Relaxed structures: Sc4CoNi3

In Sc4CoNi3, every Ni atom was replaced by Cu or Pt. Each began in the structure of Sc4CoNi3, and the atoms and the lattice relaxed within its symmetry.

Sc4CoNi3 (Pmm2), relaxed in PBEsol (VASP):
{"group": "Pmm2", "cell": {"a": 3.326, "b": 4.072, "c": 9.341}, "sites": [["Co", "1a", 0, 0, 0.7218], ["Ni", "1b", 0, 0.5, 0.568], ["Ni", "1c", 0.5, 0, 0.2194], ["Ni", "1d", 0.5, 0.5, 0.0701], ["Sc", "1a", 0, 0, 0.9982], ["Sc", "1b", 0, 0.5, 0.2849], ["Sc", "1c", 0.5, 0, 0.5066], ["Sc", "1d", 0.5, 0.5, 0.7855]]}

Sc4CoPt3 (Pmm2), held on the lattice of Sc4CoNi3, relaxed in PBEsol (VASP):
{"group": "Pmm2", "cell": {"a": 3.326, "b": 4.072, "c": 9.341}, "sites": [["Co", "1a", 0, 0, 0.7327], ["Pt", "1b", 0, 0.5, 0.5635], ["Pt", "1c", 0.5, 0, 0.2362], ["Pt", "1d", 0.5, 0.5, 0.0529], ["Sc", "1a", 0, 0, 0.9853], ["Sc", "1b", 0, 0.5, 0.2884], ["Sc", "1c", 0.5, 0, 0.5123], ["Sc", "1d", 0.5, 0.5, 0.783]]}
